Relaxed structures: In5AlAs6

In In5AlAs6, one As atom in 18 (site 5 of 6) was replaced by P or Se. All runs used one cell of 36 atoms, in which the atoms and the lattice relaxed.

P substituting for As (site 5 of 6) in In5AlAs6 (Cm), 1 in 18, relaxed in PBEsol:
36
Lattice="7.0433 -6.3598 -0.0004 7.0433 6.3598 -0.0004 -5.123 0 10.8726" pbc="T T T"
In 11.508 0 0.335
In 4.495 -2.114 0.378
In 4.495 2.114 0.378
As 3.88 -4.244 1.8
As 3.864 0 1.809
As 3.88 4.244 1.8
In 8.345 -2.118 2.255
In 1.282 0 2.259
In 8.345 2.118 2.255
As 0.644 -2.125 3.64
As 7.684 0 3.642
As 0.644 2.125 3.64
In 5.115 -4.237 4.142
In 5.104 0 4.141
In 5.115 4.237 4.142
As 4.488 -2.116 5.589
As -2.543 0 5.579
As 4.488 2.116 5.589
In 1.872 -2.125 5.947
In 8.929 0 5.943
In 1.872 2.125 5.947
As 8.16 -2.11 7.293
As 1.146 0 7.297
As 8.16 2.11 7.293
Al 5.733 -2.058 7.729
Al -1.285 0 7.706
Al 5.733 2.058 7.729
As 5.186 -4.221 8.901
P 5.182 0 8.91
As 5.186 4.221 8.901
In 2.66 0 9.448
In 2.604 -4.241 9.459
In 2.604 4.241 9.459
As 1.97 -2.11 10.837
As -5.1 0 10.841
As 1.97 2.11 10.837

Se substituting for As (site 5 of 6) in In5AlAs6 (Cm), 1 in 18, relaxed in PBEsol:
36
Lattice="7.0731 -6.3987 0.008 7.0731 6.3987 0.008 -5.1317 0 10.918" pbc="T T T"
In 4.516 -2.124 0.382
In 4.516 2.124 0.382
In 11.649 0 0.512
As 3.892 -4.24 1.83
As 3.898 0 1.818
As 3.892 4.24 1.83
In 8.379 -2.129 2.299
In 1.313 0 2.278
In 8.379 2.129 2.299
As 0.652 -2.131 3.655
As 7.723 0 3.67
As 0.652 2.131 3.655
In 5.148 -4.261 4.173
In 5.143 0 4.158
In 5.148 4.261 4.173
As 4.513 -2.125 5.607
As -2.545 0 5.592
As 4.513 2.125 5.607
In 1.888 -2.149 5.967
In 8.98 0 5.968
In 1.888 2.149 5.967
As 8.213 -2.119 7.327
As 1.132 0 7.284
As 8.213 2.119 7.327
Al 5.79 -2.187 7.707
Al -1.296 0 7.724
Al 5.79 2.187 7.707
As 5.214 -4.273 8.954
Se 5.212 0 8.953
As 5.214 4.273 8.954
In 2.619 -4.262 9.497
In 2.492 0 9.523
In 2.619 4.262 9.497
As 1.992 -2.149 10.913
As -5.066 0 10.883
As 1.992 2.149 10.913
